Relaxed structures: Co2InSb

In Co2InSb at 4 GPa, every Sb atom was replaced by Sn or Bi. Each began in the structure of Co2InSb, and the atoms and the lattice relaxed at 4 GPa within its symmetry.

Co2InSn (P21), at 4 GPa, spin-polarized, relaxed in PBE (VASP):
{"group": "P2_1", "cell": {"a": 4.982, "b": 4.979, "c": 4.993, "beta": 91.69}, "sites": [["Co", "2a", 0.1043, 0.1416, 0.152], ["Co", "2a", 0.3915, 0.3571, 0.632], ["In", "2a", 0.4119, 0.8405, 0.8467], ["Sn", "2a", 0.0901, 0.6608, 0.3345]]}

Co2InBi (P21), at 4 GPa, relaxed in PBE (VASP):
{"group": "P2_1", "cell": {"a": 5.076, "b": 5.065, "c": 5.123, "beta": 92.82}, "sites": [["Bi", "2a", 0.0923, 0.6636, 0.3277], ["Co", "2a", 0.1066, 0.1428, 0.1512], ["Co", "2a", 0.3921, 0.3578, 0.6287], ["In", "2a", 0.418, 0.8358, 0.8498]]}
